Relaxed structures: CuSnO2

Biaxial strain was applied to CuSnO2 in the (001) plane. Positive strain is tensile. Indices refer to the conventional cell of the ordered crystal (P4mm). The atoms and the rest of the lattice relaxed, so that the only stress is the imposed one.

CuSnO2 (P4mm), -1% biaxial strain in the (001) plane, relaxed in rev-vdW-DF2 (VASP):
{"group": "P4mm", "cell": {"a": 3.789, "c": 4.448}, "sites": [["Cu", "1b", 0.5, 0.5, 0.8672], ["O", "2c", 0, 0.5, 0.9529], ["Sn", "1a", 0, 0, 0.227]]}

CuSnO2 (P4mm), -0.5% biaxial strain in the (001) plane, relaxed in rev-vdW-DF2 (VASP):
{"group": "P4mm", "cell": {"a": 3.808, "c": 4.406}, "sites": [["Cu", "1b", 0.5, 0.5, 0.8685], ["O", "2c", 0, 0.5, 0.9522], ["Sn", "1a", 0, 0, 0.2271]]}

CuSnO2 (P4mm), +0.5% biaxial strain in the (001) plane, relaxed in rev-vdW-DF2 (VASP):
{"group": "P4mm", "cell": {"a": 3.847, "c": 4.324}, "sites": [["Cu", "1b", 0.5, 0.5, 0.8708], ["O", "2c", 0, 0.5, 0.9509], ["Sn", "1a", 0, 0, 0.2274]]}

CuSnO2 (P4mm), +1% biaxial strain in the (001) plane, relaxed in rev-vdW-DF2 (VASP):
{"group": "P4mm", "cell": {"a": 3.866, "c": 4.261}, "sites": [["Cu", "1b", 0.5, 0.5, 0.8715], ["O", "2c", 0, 0.5, 0.9501], ["Sn", "1a", 0, 0, 0.2283]]}

CuSnO2 (P4mm), +1% biaxial strain in the (001) plane, other dimensions held, relaxed in rev-vdW-DF2 (VASP):
{"group": "P4mm", "cell": {"a": 3.866, "c": 4.37}, "sites": [["Cu", "1b", 0.5, 0.5, 0.8743], ["O", "2c", 0, 0.5, 0.9514], ["Sn", "1a", 0, 0, 0.2229]]}
